Relaxed structures: SnS

One point defect at a time was put into SnS: Sn-on-S antisite; H interstitial; Li interstitial. The perfect cell has 32 atoms. Its lattice was held, and the atoms relaxed.

A neutral Sn-on-S antisite in SnS (Pnma), 32-atom cell, relaxed in rVV10:
32
Lattice="0 0 -8.8613 0 -8.1329 -4.4306 -11.5258 0 0" pbc="T T T"
Sn -10.31 -7.116 -12.442
Sn -4.317 -7.116 -11.778
S -1.658 -7.116 -11.265
S -9.891 -5.039 -10.803
Sn -7.231 -5.127 -10.457
Sn -1.421 -5.064 -9.457
S -4.075 -5.086 -9.066
S -4.003 -1.021 -9.058
S -7.47 -7.116 -8.685
S -7.477 -3.069 -8.721
Sn -10.151 -3.057 -8.254
Sn -10.129 -7.116 -8.221
Sn -4.385 -7.116 -7.275
Sn -4.369 -3.06 -7.268
S -1.71 -7.116 -6.821
S -1.692 -3.061 -6.812
S -9.767 -5.071 -6.512
S -9.891 -1.06 -6.373
Sn -7.102 -4.908 -6.115
Sn -7.231 -0.973 -6.026
Sn -1.359 -5.094 -5.059
Sn -1.421 -1.036 -5.027
S -4.003 -5.078 -4.627
S -4.075 -1.014 -4.635
S -7.477 -3.031 -4.29
Sn -7.356 -7.116 -4.185
Sn -10.151 -3.043 -3.823
Sn -4.369 -3.039 -2.837
S -1.692 -3.039 -2.381
S -9.767 -1.028 -2.081
Sn -7.102 -1.191 -1.685
Sn -1.359 -1.005 -0.629

A neutral H interstitial in SnS (Pnma), 32-atom cell, relaxed in rVV10:
33
Lattice="0 0 -8.8613 0 -8.1329 -4.4306 -11.5258 0 0" pbc="T T T"
Sn -4.303 -7.084 -11.67
S -1.643 -7.125 -11.28
S -9.907 -5.082 -11.045
Sn -7.235 -5.082 -10.681
Sn -0.983 -5.082 -9.681
H -5.211 -5.082 -9.276
S -4.001 -0.989 -8.991
S -3.895 -5.082 -8.856
S -7.435 -7.088 -8.816
S -7.435 -3.076 -8.816
Sn -10.051 -7.132 -8.324
Sn -10.051 -3.032 -8.324
Sn -4.312 -7.215 -7.108
Sn -4.312 -2.948 -7.108
S -1.684 -7.134 -6.812
S -1.684 -3.03 -6.812
S -9.748 -5.082 -6.557
S -9.763 -1.009 -6.563
Sn -7.108 -5.082 -6.107
Sn -7.117 -0.996 -6.114
Sn -1.34 -5.082 -5.066
Sn -1.334 -1.006 -5.023
S -3.996 -5.082 -4.614
S -4.001 -1.042 -4.561
S -7.451 -7.112 -4.321
S -7.451 -3.052 -4.321
Sn -10.115 -7.153 -3.969
Sn -10.115 -3.011 -3.969
Sn -4.303 -3.08 -2.809
S -1.643 -3.039 -2.419
S -9.763 -1.022 -2.132
Sn -7.117 -1.035 -1.683
Sn -1.334 -1.025 -0.593

A neutral Li interstitial in SnS (Pnma), 32-atom cell, relaxed in rVV10:
33
Lattice="0 0 -8.8613 0 -8.1329 -4.4306 -11.5258 0 0" pbc="T T T"
Sn -10.059 -7.178 -12.759
Sn -4.373 -7.104 -11.593
Li -0.496 -5.083 -11.448
S -1.751 -7.097 -11.033
S -9.755 -5.083 -10.95
Sn -7.084 -5.083 -10.438
Sn -1.399 -1.04 -9.297
S -4.227 -5.083 -8.852
Sn -1.629 -5.083 -8.913
S -4.056 -1.002 -8.928
S -7.478 -7.111 -8.676
S -7.478 -3.055 -8.676
Sn -10.134 -7.098 -8.271
Sn -10.134 -3.068 -8.271
Sn -4.519 -7.181 -7.121
Sn -4.519 -2.985 -7.121
S -1.789 -7.126 -6.77
S -1.789 -3.04 -6.77
S -9.86 -5.083 -6.457
S -9.822 -1.034 -6.483
Sn -7.171 -0.988 -6.051
Sn -7.193 -5.083 -6.046
Sn -1.49 -5.083 -5.124
Sn -1.399 -0.993 -4.867
S -4.08 -5.083 -4.547
S -4.056 -1.031 -4.498
S -7.447 -7.133 -4.269
S -7.447 -3.033 -4.269
Sn -10.059 -2.988 -3.898
Sn -4.373 -3.062 -2.732
S -1.751 -3.069 -2.172
S -9.822 -0.999 -2.052
Sn -7.171 -1.045 -1.62
